Relaxed structures: ScInAlN3

One point defect at a time was put into ScInAlN3: N vacancy (next to 3 Al and 3 In); Sc vacancy; Al vacancy. The perfect cell has 24 atoms. Its lattice was held, and the atoms relaxed.

A neutral N vacancy (next to 3 Al and 3 In) in ScInAlN3 (P3m1), 24-atom cell, relaxed in PBEsol (VASP):
{"group": "P3m1", "cell": {"a": 6.244, "c": 7.612}, "sites": [["Al", "1c", "2/3", "1/3", 0.0024], ["Al", "3d", 0.1782, 0.3563, 0.0138], ["In", "1b", "1/3", "2/3", 0.6656], ["In", "3d", 0.3213, 0.1607, 0.6766], ["N", "1b", "1/3", "2/3", 0.154], ["N", "1c", "2/3", "1/3", 0.4962], ["N", "3d", 0.0053, 0.5026, 0.8603], ["N", "3d", 0.1667, 0.3334, 0.4826], ["N", "3d", 0.3287, 0.1644, 0.1401], ["Sc", "1a", 0, 0, 0.3147], ["Sc", "3d", 0.5015, 0.003, 0.3291]]}

A neutral Sc vacancy in ScInAlN3 (P3m1), 24-atom cell, spin-polarized, relaxed in PBEsol (VASP):
{"group": "P3m1", "cell": {"a": 6.244, "c": 7.612}, "sites": [["Al", "1c", "2/3", "1/3", 0.0003], ["Al", "3d", 0.1587, 0.3173, 0.0154], ["In", "1b", "1/3", "2/3", 0.6878], ["In", "3d", 0.3294, 0.1647, 0.6631], ["N", "1a", 0, 0, 0.8608], ["N", "1b", "1/3", "2/3", 0.1515], ["N", "1c", "2/3", "1/3", 0.4828], ["N", "3d", 0.1755, 0.351, 0.4982], ["N", "3d", 0.3435, 0.1718, 0.1431], ["N", "3d", 0.5018, 0.0036, 0.8587], ["Sc", "3d", 0.5004, 0.0009, 0.3195]]}
